Computed properties of ScIn3Te6 (R3)

ScIn3Te6 was derived from ScIn3S6 (R3) by replacing S by Te.

Structure relaxed by r2SCAN in our DFT code. Also run on that structure: the hybrid HSE06 (VASP). Relaxed separately: PBEsol (our DFT code) and the machine-learned potential SevenNet-l3i5.

Computing times, on virtual CPUs of a shared AMD EPYC server
Method | k-points | One run
r2SCAN (our DFT code) | 5×5×5 | 1.9 min on 1 CPU
PBEsol (our DFT code) | 5×5×5 | 97 s on 1 CPU
r2SCAN+D3(BJ) (our DFT code) | 5×5×5 | 93 s on 2 CPUs
TASK (GPAW) | 5×5×5 | not given
M08-SO (VASP) | 3×3×3 | not given
HSE06 (VASP) | 3×3×3 | not given
SevenNet-l3i5 | n/a | under 1 s on 1 CPU
One run is the wall time to compute the 10-atom cell from scratch, at fixed geometry with those k-points, plus any analysis of its bands, orbitals and charges, which differs between methods.

Spin-orbit coupling is left out of the properties listed below, though the crystal holds Te.

The crystal is trigonal (R3). Its primitive cell in extended XYZ format, in Å:
10
Lattice="3.7291 2.153 6.7049 -3.7291 2.153 6.7049 0 -4.306 6.7049" pbc="T T T"
Te 1.498 -2.149 11.434
Te -2.61 -0.223 11.434
Te 1.112 2.371 11.434
Te 2.276 0.059 8.061
Te -1.087 -2.001 8.061
Te -1.19 1.942 8.061
Sc 0 0 20.076
In 0 0 15.982
In 0 0 10.09
In 0 0 6.008

Sc has 6 Te at 2.91 to 2.96 Å; In has 6 Te at 2.91 to 3.10 Å.

Property | Method and value
Band gap (eV) | r2SCAN gives 0.29, HSE06 gives 0.48, PBEsol gives 0.00
Formation energy (eV/atom) | r2SCAN gives −0.600, PBEsol gives −0.431, SevenNet-l3i5 gives −0.450
Volume per atom (Å³) | r2SCAN gives 32.30, PBEsol gives 31.38, SevenNet-l3i5 gives 33.31
Bulk modulus (GPa) | PBEsol gives 49
Shear modulus (GPa) | PBEsol gives 12
Debye temperature from elasticity (K) | PBEsol gives 147
Highest TO phonon at Γ (cm⁻¹) | PBEsol gives 206, SevenNet-l3i5 gives 200

M08-SO typically makes a semiconductor's gap 1.7 eV too wide. The hybrid M08-SO in the program VASP disagrees on the band gap, giving 1.88 eV.

At 0 K, PBEsol finds no imaginary vibration at the zone centre, though SevenNet-l3i5 finds it unstable against strain.